Crystal record: Sr2Cu2In2Se3S3 (Cm)

This crystal was derived from SrCuInS3 (Cmcm) by replacing 50% of the S by Se in an ordered pattern.

Method
The geometry is from r2SCAN (VASP, 500 eV cutoff) under symmetry constraints. Single-point runs followed with the hybrid HSE06 (VASP). Values from PBEsol (VASP) and the machine-learned potential PET-OMat-S follow a separate relaxation.

Computing times, on virtual CPUs of a shared Intel Xeon server
Method | k-points | One run
r2SCAN (VASP) | 7×7×3 | not given
r2SCAN (GPAW) | 7×7×3 | 15 min on 8 CPUs
PBEsol (VASP) | 7×7×3 | not given
MVS (VASP) | 7×7×3 | not given
HSE06 (VASP) | 4×4×2 | not given
PET-OMat-S | n/a | under 1 s on 1 CPU
One run is the wall time to compute the 12-atom cell from scratch, at fixed geometry with those k-points, plus any analysis of its bands, orbitals and charges, which differs between methods.

The formation energy's elemental references include the S8 molecule.

Structure
The crystal is monoclinic (Cm). Its primitive cell in fractional coordinates:
a, b, c = 6.78, 6.78, 10.459 Å; α, β, γ = 91.42°, 88.58°, 146.04°
S 0.0738 0.9262 0.2563
S 0.6324 0.3676 0.5553
S 0.367 0.633 0.0712
Se 0.9247 0.0753 0.7569
Se 0.3637 0.6363 0.4472
Se 0.6357 0.3643 0.9459
Cu 0.4737 0.5263 0.2433
Cu 0.5392 0.4608 0.7453
Sr 0.7469 0.2531 0.2486
Sr 0.2446 0.7554 0.7319
In 0.9937 0.0063 0.0034
In 0.0047 0.9953 0.4946

Properties
Property | r2SCAN | HSE06 | PBEsol | PET-OMat-S
Band gap (eV) | 0.62 | 1.26 | 0.35 | n/a
Formation energy (eV/atom) | −1.117 | n/a | −0.945 | −0.915
Volume per atom (Å³) | 22.37 | n/a | 21.57 | 22.76
Bulk modulus (GPa) | n/a | n/a | n/a | 44
Harmonic-mean electron mass (m_e) | 0.201 | n/a | 0.136 | n/a

In r2SCAN the gap is nearly direct; the valence edge is mainly Cu d and Se p.

Stability
At 0 K, PET-OMat-S finds no imaginary vibration in a supercell of 48 atoms. Its r2SCAN energy of mixing from SrCuInS3 and SrCuInSe3 in the Cmcm structure is +5 meV/atom.